Trigonal Al2SiGeO6 from first principles

This crystal was modelled from AlGeO3 (P-31m) by replacing 50% of the Ge by Si in an ordered pattern.

How was it computed?
VASP relaxed the cell in HSE06, with PBE PAW potentials (O, Al, Si, Ge_d), a 520 eV cutoff, Gaussian smearing of 0.02 eV, 25% exact exchange screened at 0.2 1/Å, and energies, forces and stresses corrected to twice the k-points along each axis by r2SCAN's change. That geometry also served for RPA@r2SCAN (VASP). A copy was also relaxed with r2SCAN (VASP).

Computing times, on virtual CPUs of a shared Intel Xeon server
Method | k-points | One run
HSE06 (VASP) | 3×3×2 | not given
r2SCAN (VASP) | 7×7×5 | not given
TASK (GPAW) | 7×7×5 | 3 min on 2 CPUs
rSCAN (GPAW) | 7×7×5 | 2.5 min on 4 CPUs
TASK (VASP) | 7×7×5 | not given
HSE12 (VASP) | 4×4×3 | not given
RPA@r2SCAN (VASP) | n/a | not given
HSE06+BSE (VASP) | 5×5×4 | not given
One run is the wall time to compute the 10-atom cell from scratch, at fixed geometry with those k-points, plus any analysis of its bands, orbitals and charges, which differs between methods. Semilocal runs correct the energies, forces and stresses of HSE06 (VASP) and HSE12 (VASP) for a coarse k-mesh, and a single run's time leaves them out. The time of a method with +BSE in its name includes its semilocal bands and screening, but not the run whose gap it borrows. The RPA's time for a cell covers about twenty starts of its program, on the primitive cell and several k-meshes, which count as one run.

The RPA's numerical error is about 5 meV per atom in a crystal with a clear gap and 15 in one without, or at times three times that, so it doesn't resolve smaller differences. The HSE06 k-mesh is coarse, which can put its gap about 0.1 eV off.

Where are the atoms?
data_Al2SiGeO6
_symmetry_space_group_name_H-M 'P31m'
_symmetry_Int_Tables_number 157
_cell_length_a 4.764
_cell_length_b 4.764
_cell_length_c 5.692
_cell_angle_alpha 90
_cell_angle_beta 90
_cell_angle_gamma 120
loop_
_atom_site_label
_atom_site_fract_x
_atom_site_fract_y
_atom_site_fract_z
O1 0 0.3283 0.1879
O2 0 0.656 0.8222
Al1 0.3333 0.6667 0.9999
Si1 0 0 0.2762
Ge1 0 0 0.6934

What does the calculation predict?
Method | Band gap (eV) | Formation energy (eV/atom) | Volume per atom (Å³) | Bulk modulus (GPa)
HSE06 | 6.12 | −2.639 | 11.19 | 156
r2SCAN | 5.18 | −2.762 | 11.21 | 154
RPA@r2SCAN | n/a | −2.784 | n/a | n/a

In HSE06 the gap is direct; the valence edge is mainly O p. Excitons were added by the Bethe-Salpeter equation (HSE06+BSE, in VASP), on PBEsol bands moved rigidly to the gap of HSE06. The equation's k-mesh and limited bands can put its refractive index 5% off, or 10% near the absorption edge. HSE06's gap is often 1 to 3 eV too narrow in a wide-gap crystal, and about 1 eV in a thin film, which puts the excitons too low by as much, and an index up to 15% too high. In HSE06+BSE, the mean refractive index at 589 nm is 1.88.

What is known of its stability?
At 0 K, PBEsol in the program VASP finds no imaginary vibration at the zone centre. Its HSE06 energy of mixing from AlGeO3 and AlSiO3 in the P-31m structure is −11 meV/atom. In RPA@r2SCAN (VASP), at the HSE06 geometry, this crystal's energy of mixing from AlGeO3 and AlSiO3 in the P-31m structure is −8.9 meV/atom.